Relaxed structures: LaNiCu2

One point defect at a time was put into LaNiCu2: Cu-on-Ni antisite; Cu vacancy (6-fold site); Cu vacancy (10-fold site). The perfect cell has 32 atoms. Its lattice was held, and the atoms relaxed.

A neutral Cu-on-Ni antisite in LaNiCu2 (R3m), 32-atom cell, relaxed in r2SCAN:
{"group": "R3m", "cell": {"a": 8.3, "c": 28.857}, "sites": [["Cu", "3a", 0, 0, 0.0988], ["Cu", "3a", 0, 0, 0.2473], ["Cu", "3a", 0, 0, 0.3994], ["Cu", "3a", 0, 0, 0.5985], ["Cu", "3a", 0, 0, 0.7461], ["Cu", "9b", 0.001, 0.5005, 0.7477], ["Cu", "9b", 0.1667, 0.3333, 0.9319], ["Cu", "9b", 0.1668, 0.3336, 0.5803], ["Cu", "9b", 0.1673, 0.3347, 0.4314], ["La", "3a", 0, 0, 0.0002], ["La", "3a", 0, 0, 0.501], ["La", "9b", 0.1667, 0.3335, 0.8335], ["La", "9b", 0.1694, 0.3389, 0.3323], ["Ni", "3a", 0, 0, 0.9012], ["Ni", "9b", 0, 0.5, 0.9007], ["Ni", "9b", 0.1668, 0.3336, 0.7347]]}

A neutral Cu-on-Ni antisite in LaNiCu2 (R3m), 32-atom cell, relaxed in PBEsol:
{"group": "R3m", "cell": {"a": 8.244, "c": 28.392}, "sites": [["Cu", "3a", 0, 0, 0.1014], ["Cu", "3a", 0, 0, 0.2523], ["Cu", "3a", 0, 0, 0.4007], ["Cu", "3a", 0, 0, 0.7534], ["Cu", "3a", 0, 0, 0.9013], ["Cu", "9b", 0.0001, 0.5, 0.9009], ["Cu", "9b", 0.0003, 0.5001, 0.253], ["Cu", "9b", 0.0009, 0.5005, 0.4014], ["Cu", "9b", 0.1671, 0.3342, 0.0856], ["La", "3a", 0, 0, 0.4999], ["La", "3a", 0, 0, 0.9994], ["La", "9b", 0.0001, 0.5001, 0], ["La", "9b", 0.006, 0.503, 0.5011], ["Ni", "3a", 0, 0, 0.5992], ["Ni", "9b", 0.0002, 0.5001, 0.0992], ["Ni", "9b", 0.1667, 0.3334, 0.9331]]}

A neutral Cu vacancy (6-fold site) in LaNiCu2 (R3m), 32-atom cell, relaxed in r2SCAN:
{"group": "R3m", "cell": {"a": 8.3, "c": 28.857}, "sites": [["Cu", "3a", 0, 0, 0.0971], ["Cu", "3a", 0, 0, 0.5993], ["Cu", "3a", 0, 0, 0.7475], ["Cu", "9b", 0.0001, 0.5, 0.7467], ["Cu", "9b", 0.0002, 0.5001, 0.0986], ["Cu", "9b", 0.1669, 0.3339, 0.5802], ["Cu", "9b", 0.1702, 0.3405, 0.9309], ["La", "3a", 0, 0, 0.5011], ["La", "3a", 0, 0, 0.9982], ["La", "9b", 0.1667, 0.3335, 0.3335], ["La", "9b", 0.1671, 0.3342, 0.833], ["Ni", "3a", 0, 0, 0.4023], ["Ni", "3a", 0, 0, 0.8994], ["Ni", "9b", 0.0003, 0.5002, 0.401], ["Ni", "9b", 0.0046, 0.5023, 0.9022]]}

A neutral Cu vacancy (6-fold site) in LaNiCu2 (R3m), 32-atom cell, relaxed in PBEsol:
{"group": "R3m", "cell": {"a": 8.244, "c": 28.392}, "sites": [["Cu", "3a", 0, 0, 0.4027], ["Cu", "3a", 0, 0, 0.7523], ["Cu", "3a", 0, 0, 0.9004], ["Cu", "9b", 0.0005, 0.5002, 0.2529], ["Cu", "9b", 0.0083, 0.5042, 0.9019], ["Cu", "9b", 0.1667, 0.3334, 0.0865], ["Cu", "9b", 0.1667, 0.3334, 0.7342], ["La", "3a", 0, 0, 0.5021], ["La", "3a", 0, 0, 0.9991], ["La", "9b", 0.0004, 0.5002, 0.5], ["La", "9b", 0.001, 0.5005, 0.0005], ["Ni", "3a", 0, 0, 0.098], ["Ni", "3a", 0, 0, 0.6009], ["Ni", "9b", 0.1669, 0.3338, 0.4329], ["Ni", "9b", 0.1697, 0.3395, 0.9317]]}

A neutral Cu vacancy (10-fold site) in LaNiCu2 (R3m), 32-atom cell, relaxed in r2SCAN:
{"group": "R3m", "cell": {"a": 8.3, "c": 28.857}, "sites": [["Cu", "3a", 0, 0, 0.2462], ["Cu", "3a", 0, 0, 0.5977], ["Cu", "3a", 0, 0, 0.7497], ["Cu", "9b", 0.0024, 0.5012, 0.5982], ["Cu", "9b", 0.003, 0.5015, 0.098], ["Cu", "9b", 0.0037, 0.5019, 0.7463], ["Cu", "9b", 0.1668, 0.3335, 0.5798], ["La", "3a", 0, 0, 0.0085], ["La", "3a", 0, 0, 0.4997], ["La", "9b", 0.0002, 0.5001, 0.9995], ["La", "9b", 0.0013, 0.5006, 0.4995], ["Ni", "3a", 0, 0, 0.3993], ["Ni", "3a", 0, 0, 0.9017], ["Ni", "9b", 0.0012, 0.5006, 0.9003], ["Ni", "9b", 0.0065, 0.5033, 0.4011]]}

A neutral Cu vacancy (10-fold site) in LaNiCu2 (R3m), 32-atom cell, relaxed in PBEsol:
{"group": "R3m", "cell": {"a": 8.244, "c": 28.392}, "sites": [["Cu", "3a", 0, 0, 0.2497], ["Cu", "3a", 0, 0, 0.4019], ["Cu", "3a", 0, 0, 0.7527], ["Cu", "9b", 0.0001, 0.5, 0.7535], ["Cu", "9b", 0.1679, 0.3359, 0.7345], ["Cu", "9b", 0.1682, 0.3364, 0.2348], ["Cu", "9b", 0.1692, 0.3385, 0.5868], ["La", "3a", 0, 0, 0.5007], ["La", "3a", 0, 0, 0.9927], ["La", "9b", 0.0001, 0.5, 0.0006], ["La", "9b", 0.0003, 0.5001, 0.5008], ["Ni", "3a", 0, 0, 0.0986], ["Ni", "3a", 0, 0, 0.6006], ["Ni", "9b", 0.1673, 0.3347, 0.4333], ["Ni", "9b", 0.1697, 0.3394, 0.9329]]}
